Relaxed structures: ZrTiP2Cl2

Sheets with different numbers of (100) layers were taken from layered ZrTiP2Cl2, stacked as in the bulk. Indices refer to the conventional cell of the ordered crystal (Pm). On the hexagonal axes of the simpler crystal in which Ti and Zr aren't told apart, (100) is of the type {0001}. Each sheet stands free in vacuum, and its atoms and in-plane lattice relaxed.

ZrTiP2Cl2 (Pm), relaxed in rVV10:
{"group": "Pm", "cell": {"a": 5.981, "b": 3.616, "c": 6.259, "beta": 90.04}, "sites": [["Cl", "1a", 0.7349, 0, 0.6743], ["Cl", "1b", 0.7419, 0.5, 0.159], ["P", "1a", 0.245, 0, 0.3185], ["P", "1b", 0.2351, 0.5, 0.8485], ["Ti", "1a", 0.0255, 0, 0.0007], ["Zr", "1b", 0.0176, 0.5, 0.499]]}

A sheet of ZrTiP2Cl2 (Pm), 1 layer, relaxed in r2SCAN+D3(BJ):
6
Lattice="3.5841 0 0 0 6.2067 0 0 0 16.0507" pbc="T T F"
Cl 1.792 0.995 6.547
Cl 0 4.18 6.513
Ti 0 0.005 8.231
Zr 1.792 3.096 8.207
P 0 1.966 9.539
P 1.792 5.274 9.475

A sheet of ZrTiP2Cl2 (Pm), 1 layer, relaxed in rVV10:
6
Lattice="3.6183 0 0 0 6.2633 0 0 0 16.0507" pbc="T T F"
Cl 1.809 1.003 6.532
Cl 0 4.219 6.495
Ti 0 0.005 8.241
Zr 1.809 3.124 8.203
P 1.809 5.317 9.488
P 0 1.991 9.552

A sheet of ZrTiP2Cl2 (Pm), 2 layers, relaxed in r2SCAN+D3(BJ):
12
Lattice="3.5794 0 0 0 6.1985 0 0 0 22.0329" pbc="T T F"
Cl 1.79 0.992 6.534
Cl 0 4.177 6.498
Ti 0 0.007 8.219
Zr 1.79 3.094 8.19
P 0 1.967 9.526
P 1.79 5.267 9.464
Cl 1.79 0.986 12.546
Cl 0 4.172 12.512
Zr 1.79 3.089 14.199
Ti 0 6.197 14.225
P 0 1.958 15.533
P 1.79 5.262 15.471

A sheet of ZrTiP2Cl2 (Pm), 2 layers, relaxed in rVV10:
12
Lattice="3.616 0 0 0 6.2595 0 0 0 22.0329" pbc="T T F"
Cl 1.808 1 6.519
Cl 0 4.218 6.48
Ti 0 0.006 8.227
Zr 1.808 3.122 8.185
P 0 1.991 9.541
P 1.808 5.312 9.478
Cl 1.808 0.996 12.53
Cl 0 4.215 12.492
Ti 0 0 14.237
Zr 1.808 3.12 14.196
P 0 1.986 15.547
P 1.808 5.309 15.486

A sheet of ZrTiP2Cl2 (Pm), 3 layers, relaxed in r2SCAN+D3(BJ):
18
Lattice="3.5775 0 0 0 6.1953 0 0 0 28.0152" pbc="T T F"
Cl 1.789 0.992 6.524
Cl 0 4.176 6.488
Ti 0 0.007 8.209
Zr 1.789 3.093 8.18
P 0 1.966 9.518
P 1.789 5.264 9.456
Cl 1.789 0.984 12.534
Cl 0 4.173 12.499
Ti 0 -0.001 14.213
Zr 1.789 3.088 14.183
P 0 1.96 15.52
P 1.789 5.258 15.46
Cl 1.789 0.982 18.536
Cl 0 4.167 18.502
Zr 1.789 3.084 20.19
Ti 0 6.19 20.215
P 0 1.954 21.525
P 1.789 5.256 21.463

A sheet of ZrTiP2Cl2 (Pm), 3 layers, relaxed in rVV10:
18
Lattice="3.6154 0 0 0 6.2585 0 0 0 28.0152" pbc="T T F"
Cl 1.808 1.001 6.513
Cl 0 4.218 6.474
Ti 0 0.007 8.221
Zr 1.808 3.122 8.18
P 0 1.991 9.536
P 1.808 5.312 9.473
Cl 1.808 0.994 12.518
Cl 0 4.216 12.479
Ti 0 0.001 14.222
Zr 1.808 3.119 14.179
P 0 1.987 15.535
P 1.808 5.307 15.475
Cl 1.808 0.991 18.517
Cl 0 4.209 18.479
Zr 1.808 3.115 20.183
Ti 0 6.254 20.223
P 0 1.981 21.534
P 1.808 5.304 21.473
